Relaxed structures: MoRu9

Biaxial strain was applied to MoRu9 in the (0001) plane. Positive strain is tensile. The atoms and the rest of the lattice relaxed, so that the only stress is the imposed one.

MoRu9 (P-6m2), relaxed in r2SCAN:
{"group": "P-6m2", "cell": {"a": 2.715, "c": 21.46}, "sites": [["Mo", "1b", 0, 0, 0.5], ["Ru", "1c", "1/3", "2/3", 0], ["Ru", "2g", 0, 0, 0.0991], ["Ru", "2g", 0, 0, 0.2965], ["Ru", "2h", "1/3", "2/3", 0.198], ["Ru", "2h", "1/3", "2/3", 0.3962]]}

MoRu9 (P-6m2), -0.5% biaxial strain in the (0001) plane, relaxed in r2SCAN:
{"group": "P-6m2", "cell": {"a": 2.702, "c": 21.522}, "sites": [["Mo", "1b", 0, 0, 0.5], ["Ru", "1c", "1/3", "2/3", 0], ["Ru", "2g", 0, 0, 0.099], ["Ru", "2g", 0, 0, 0.2964], ["Ru", "2h", "1/3", "2/3", 0.1979], ["Ru", "2h", "1/3", "2/3", 0.3961]]}

MoRu9 (P-6m2), -0.5% biaxial strain in the (0001) plane, relaxed in PBEsol:
{"group": "P-6m2", "cell": {"a": 2.689, "c": 21.438}, "sites": [["Mo", "1b", 0, 0, 0.5], ["Ru", "1c", "1/3", "2/3", 0], ["Ru", "2g", 0, 0, 0.0991], ["Ru", "2g", 0, 0, 0.2966], ["Ru", "2h", "1/3", "2/3", 0.198], ["Ru", "2h", "1/3", "2/3", 0.3962]]}

MoRu9 (P-6m2), -1% biaxial strain in the (0001) plane, relaxed in r2SCAN:
{"group": "P-6m2", "cell": {"a": 2.688, "c": 21.584}, "sites": [["Mo", "1b", 0, 0, 0.5], ["Ru", "1c", "1/3", "2/3", 0], ["Ru", "2g", 0, 0, 0.099], ["Ru", "2g", 0, 0, 0.2963], ["Ru", "2h", "1/3", "2/3", 0.1978], ["Ru", "2h", "1/3", "2/3", 0.3959]]}

MoRu9 (P-6m2), -1% biaxial strain in the (0001) plane, relaxed in PBEsol:
{"group": "P-6m2", "cell": {"a": 2.675, "c": 21.5}, "sites": [["Mo", "1b", 0, 0, 0.5], ["Ru", "1c", "1/3", "2/3", 0], ["Ru", "2g", 0, 0, 0.099], ["Ru", "2g", 0, 0, 0.2965], ["Ru", "2h", "1/3", "2/3", 0.1979], ["Ru", "2h", "1/3", "2/3", 0.3961]]}

MoRu9 (P-6m2), -1.5% biaxial strain in the (0001) plane, relaxed in r2SCAN:
{"group": "P-6m2", "cell": {"a": 2.674, "c": 21.647}, "sites": [["Mo", "1b", 0, 0, 0.5], ["Ru", "1c", "1/3", "2/3", 0], ["Ru", "2g", 0, 0, 0.0989], ["Ru", "2g", 0, 0, 0.2962], ["Ru", "2h", "1/3", "2/3", 0.1978], ["Ru", "2h", "1/3", "2/3", 0.3958]]}

MoRu9 (P-6m2), -1.5% biaxial strain in the (0001) plane, relaxed in PBEsol:
{"group": "P-6m2", "cell": {"a": 2.662, "c": 21.562}, "sites": [["Mo", "1b", 0, 0, 0.5], ["Ru", "1c", "1/3", "2/3", 0], ["Ru", "2g", 0, 0, 0.0989], ["Ru", "2g", 0, 0, 0.2964], ["Ru", "2h", "1/3", "2/3", 0.1979], ["Ru", "2h", "1/3", "2/3", 0.396]]}

MoRu9 (P-6m2), -1.5% biaxial strain in the (0001) plane, other dimensions held, relaxed in r2SCAN:
{"group": "P-6m2", "cell": {"a": 2.674, "c": 21.46}, "sites": [["Mo", "1b", 0, 0, 0.5], ["Ru", "1c", "1/3", "2/3", 0], ["Ru", "2g", 0, 0, 0.099], ["Ru", "2g", 0, 0, 0.2964], ["Ru", "2h", "1/3", "2/3", 0.1979], ["Ru", "2h", "1/3", "2/3", 0.3961]]}

MoRu9 (P-6m2), -1.5% biaxial strain in the (0001) plane, other dimensions held, relaxed in PBEsol:
{"group": "P-6m2", "cell": {"a": 2.662, "c": 21.377}, "sites": [["Mo", "1b", 0, 0, 0.5], ["Ru", "1c", "1/3", "2/3", 0], ["Ru", "2g", 0, 0, 0.099], ["Ru", "2g", 0, 0, 0.2966], ["Ru", "2h", "1/3", "2/3", 0.198], ["Ru", "2h", "1/3", "2/3", 0.3962]]}
